Relaxed structures: PbCd3Se2Te2

In PbCd3Se2Te2, every Pb atom was replaced by Mg, Zn or Hg. Each began in the structure of PbCd3Se2Te2, and the atoms and the lattice relaxed within its symmetry.

PbCd3Se2Te2 (Amm2), relaxed in PBEsol:
{"group": "Amm2", "cell": {"a": 4.436, "b": 10.044, "c": 11.318}, "sites": [["Cd", "2a", 0, 0, 0.478], ["Cd", "4e", 0.5, 0.218, 0.7424], ["Pb", "2a", 0, 0, 0.0812], ["Se", "4d", 0, 0.2083, 0.6164], ["Te", "2b", 0.5, 0, 0.3248], ["Te", "2b", 0.5, 0, 0.8984]]}

MgCd3Se2Te2 (Amm2), relaxed in PBEsol:
{"group": "Amm2", "cell": {"a": 4.437, "b": 8.874, "c": 12.467}, "sites": [["Cd", "2a", 0, 0, 0.5078], ["Cd", "4e", 0.5, 0.2471, 0.7411], ["Mg", "2a", 0, 0, 0.0119], ["Se", "4d", 0, 0.2481, 0.1231], ["Te", "2b", 0.5, 0, 0.3735], ["Te", "2b", 0.5, 0, 0.8785]]}

ZnCd3Se2Te2 (Amm2), relaxed in r2SCAN:
{"group": "Amm2", "cell": {"a": 4.42, "b": 8.803, "c": 12.446}, "sites": [["Cd", "2a", 0, 0, 0.5115], ["Cd", "4e", 0.5, 0.2487, 0.7406], ["Se", "4d", 0, 0.2367, 0.1195], ["Te", "2b", 0.5, 0, 0.3764], ["Te", "2b", 0.5, 0, 0.8849], ["Zn", "2a", 0, 0, 0.007]]}

ZnCd3Se2Te2 (Amm2), relaxed in PBEsol:
{"group": "Amm2", "cell": {"a": 4.381, "b": 8.722, "c": 12.34}, "sites": [["Cd", "2a", 0, 0, 0.5111], ["Cd", "4e", 0.5, 0.2482, 0.7407], ["Se", "4d", 0, 0.2374, 0.1197], ["Te", "2b", 0.5, 0, 0.3761], ["Te", "2b", 0.5, 0, 0.8851], ["Zn", "2a", 0, 0, 0.0071]]}

HgCd3Se2Te2 (Amm2), held on the lattice of PbCd3Se2Te2, relaxed in r2SCAN:
{"group": "Amm2", "cell": {"a": 4.48, "b": 10.124, "c": 11.525}, "sites": [["Cd", "2a", 0, 0, 0.5197], ["Cd", "4e", 0.5, 0.2457, 0.2462], ["Hg", "2a", 0, 0, 0.0104], ["Se", "4d", 0, 0.249, 0.6203], ["Te", "2b", 0.5, 0, 0.3717], ["Te", "2b", 0.5, 0, 0.8653]]}

HgCd3Se2Te2 (Amm2), held on the lattice of PbCd3Se2Te2, relaxed in PBEsol:
{"group": "Amm2", "cell": {"a": 4.436, "b": 10.044, "c": 11.318}, "sites": [["Cd", "2a", 0, 0, 0.5213], ["Cd", "4e", 0.5, 0.2452, 0.2467], ["Hg", "2a", 0, 0, 0.0104], ["Se", "4d", 0, 0.2494, 0.1196], ["Te", "2b", 0.5, 0, 0.3725], ["Te", "2b", 0.5, 0, 0.863]]}
